Relaxed structures: Ge5Si3

In Ge5Si3 at 2 GPa, every Ge atom was replaced by C, Sn or Pb. Each began in the structure of Ge5Si3, and the atoms and the lattice relaxed at 2 GPa within its symmetry.

C5Si3 (P3m1), at 2 GPa, relaxed in PBE (GPAW):
{"group": "P3m1", "cell": {"a": 2.651, "c": 11.972}, "sites": [["C", "1a", 0, 0, 0.011], ["C", "1a", 0, 0, 0.6683], ["C", "1a", 0, 0, 0.8857], ["C", "1c", "2/3", "1/3", 0.71], ["C", "1c", "2/3", "1/3", 0.8415], ["Si", "1a", 0, 0, 0.5031], ["Si", "1b", "1/3", "2/3", 0.091], ["Si", "1b", "1/3", "2/3", 0.2895]]}

Sn5Si3 (P3m1), at 2 GPa, relaxed in PBE (GPAW):
{"group": "P3m1", "cell": {"a": 4.3, "c": 14.341}, "sites": [["Si", "1a", 0, 0, 0.3842], ["Si", "1b", "1/3", "2/3", 0.1773], ["Si", "1b", "1/3", "2/3", 0.3433], ["Sn", "1a", 0, 0, 0.1193], ["Sn", "1a", 0, 0, 0.5647], ["Sn", "1a", 0, 0, 0.9231], ["Sn", "1c", "2/3", "1/3", 0.6466], ["Sn", "1c", "2/3", "1/3", 0.8414]]}
